Computed properties of Cs4IF3 (Pm-3m)

Cs4IF3 was derived from CsF (Fm-3m) by replacing 25% of the F by I in an ordered pattern.

How was it computed?
r2SCAN: meta-GGA DFT (VASP), gave the structure
G0W0@r2SCAN: many-body GW (VASP), at the r2SCAN geometry
PBEsol: plane-wave DFT (VASP), relaxed for itself

Computing times, on virtual CPUs of a shared Intel Xeon server
Method | k-points | One run
r2SCAN (VASP) | 5×5×5 | not given
PBEsol (VASP) | 5×5×5 | not given
MVS (VASP) | 5×5×5 | not given
PBE0 (VASP) | 3×3×3 | not given
HSE06 (Quantum ESPRESSO) | 3×3×3 | 6.7 min on 16 CPUs
G0W0@r2SCAN (VASP) | 2×2×2 | not given
evGW0@PBEsol (VASP) | 2×2×2 | not given
One run is the wall time to compute the 8-atom cell from scratch, at fixed geometry with those k-points, plus any analysis of its bands, orbitals and charges, which differs between methods. Semilocal runs correct the energies, forces and stresses of PBE0 (VASP) for a coarse k-mesh, and a single run's time leaves them out.

A machine-learned potential finds that this structure, once disturbed, distorts and gains at least 164 meV per atom. The G0W0@r2SCAN gap is rough, as its basis and k-mesh aren't fully converged. Spin-orbit coupling is left out of the properties listed below, though the crystal holds I. The formation energy's elemental references include the I2 molecule.

Where are the atoms?
The crystal is cubic (Pm-3m). Its primitive cell in fractional coordinates:
a, b, c = 6.817, 6.817, 6.817 Å; α, β, γ = 90°, 90°, 90°
I 0.5 0.5 0.5
F 0.5 0 0
F 0 0.5 0
F 0 0 0.5
Cs 0 0 0
Cs 0 0.5 0.5
Cs 0.5 0 0.5
Cs 0.5 0.5 0

What does the calculation predict?
Property | Method and value
Band gap (eV) | r2SCAN gives 4.71, G0W0@r2SCAN gives 6.83, PBEsol gives 4.12
Formation energy (eV/atom) | r2SCAN gives −2.357, PBEsol gives −2.184
Volume per atom (Å³) | r2SCAN gives 39.60, PBEsol gives 38.14
Bulk modulus (GPa) | PBEsol gives 15

In r2SCAN the gap is direct in this ordered cell; the valence edge is mainly I p; the conduction edge is mainly Cs s. The self-consistent evGW0@PBEsol in the program VASP gives a band gap of 6.86 eV. Local-orbital LDA in the program SIESTA disagrees on the volume per atom, giving 34.47 Å³. LDA in the program Quantum ESPRESSO disagrees on the volume per atom, giving 35.24 Å³.

What is known of its stability?
At 0 K, PBEsol finds it unstable, with imaginary vibration at the zone centre (down to 78i cm⁻¹).